Tetragonal K2Ni4Zn2O7 from first principles

The starting structure is that of K2Zn6O7 (P42nm), with the Zn on one of its sites replaced by Ni.

VASP relaxed the atoms and the lattice in PBE+U, with PBE PAW potentials (O, K_sv, Ni_pv, Zn), a 520 eV cutoff, Gaussian smearing of 0.05 eV, U = 6.2 eV on Ni d and 2×2×6 k-points along the computed cell's own vectors. r2SCAN was run once at that geometry, with no U, from the same starting spins. The spins are collinear and spin–orbit coupling is left out, so no moment has an orbital part. An atom's moment is the part within a sphere round it, so the atoms' moments needn't add up to the cell's. In a test, such moments on V to Ni lay typically 0.2 to 0.4 μB from measured ordered moments. In a test, a search of spin orders like the one below ended with antiparallel spins for three in four known antiferromagnets, and with parallel ones for seven in eight ferromagnets.

Computing times, on virtual CPUs of a shared Intel Xeon server
Method | k-points | Work | Runs | Total CPU time
PBE+U (VASP) | 2×2×6 | 1 cell of 30 atoms, relaxed | 15 | 14 h
r2SCAN (VASP) | 2×2×6 | 1 cell of 30 atoms, fixed geometry | 1 | 1.7 h
A total includes any relaxation, mostly from another method's geometry, and further runs for band edges, spin states, other properties or references, whose cells and meshes can differ.

The atoms moved far, or the cell changed much in shape, as it relaxed. So its bonds may not be those of the starting structure. The PBE+U formation energy is against the pure elements, each relaxed by the same method but with no U on Ni. It includes the fitted corrections of Wang et al. (2021) that the Materials Project uses: −0.687 eV for each O and −2.541 eV for each Ni. In a test on known compounds, such values lay typically 0.05 eV per atom from measured enthalpies, and over 0.18 in one case of ten. It doesn't show whether the crystal is stable against other compounds.

The crystal is tetragonal (P42/mnm). Its 30-atom cell in POSCAR format:
K2Ni4Zn2O7
1.0
9.4634 0 0
0 9.4634 0
0 0 4.1749
O K Ni Zn
14 4 8 4
Direct
0.0849 0.3695 0.5009
0.1305 0.5849 0.0009
0.3695 0.0849 0.5009
0.8695 0.4151 0.0009
0.6841 0.3159 0.5009
0.5 0.5 0.0009
0.1841 0.1841 0.0009
0.3159 0.6841 0.5009
0.8159 0.8159 0.0009
0.9151 0.6305 0.5009
0.4151 0.8695 0.0009
0 0 0.5009
0.6305 0.9151 0.5009
0.5849 0.1305 0.0009
0.3784 0.3784 0.5009
0.8784 0.1216 0.0009
0.6216 0.6216 0.5009
0.1216 0.8784 0.0009
0.5911 0.1274 0.5009
0.0911 0.3726 0.0009
0.1274 0.5911 0.5009
0.9089 0.6274 0.0009
0.3726 0.0911 0.0009
0.4089 0.8726 0.5009
0.6274 0.9089 0.0009
0.8726 0.4089 0.5009
0.854 0.854 0.5009
0.646 0.354 0.0009
0.146 0.146 0.5009
0.354 0.646 0.0009

Spin moments in μB, in the same order of atoms:
PBE+U: −0.12 −0.12 0.12 −0.12 0.00 0.00 0.00 0.00 0.00 −0.12 0.12 0.00 0.12 0.12 0.00 0.00 0.00 0.00 1.77 −1.77 −1.77 −1.77 1.77 1.77 1.77 −1.77 0.00 0.00 0.00 0.00
r2SCAN: −0.20 −0.20 0.20 −0.20 0.00 0.00 0.00 0.00 0.00 −0.20 0.20 0.00 0.20 0.20 0.00 0.00 0.00 0.00 1.63 −1.63 −1.63 −1.63 1.63 1.63 1.63 −1.63 0.00 0.00 0.00 0.00

Net spin moment of the 30-atom cell: PBE+U gives 0.00 μB, r2SCAN gives 0.00 μB
Formation energy: PBE+U gives −1.343 eV/atom
Volume: PBE+U gives 12.46 Å³ per atom

In PBE+U the state given has antiparallel spins that cancel, and a gap at the computed k-points. Its spins started with sizes of 3 μB on Ni. The crystal was first relaxed from a start with parallel spins, and two other patterns of signs were then tried at that geometry. The lower lay 10 meV per atom of Ni below the first state, so it was relaxed in its turn and is the one given. The first had parallel spins, with a net moment of 16.00 μB for this cell. So small a difference leaves the true order open. The relaxation kept the symmetry of the atoms and their starting spins. Any distortions of under 0.02 Å were then averaged out. The crystal started in the space group P42nm and ended in P42/mnm. That change may belong to this one state at 0 K, and need not be seen in a sample.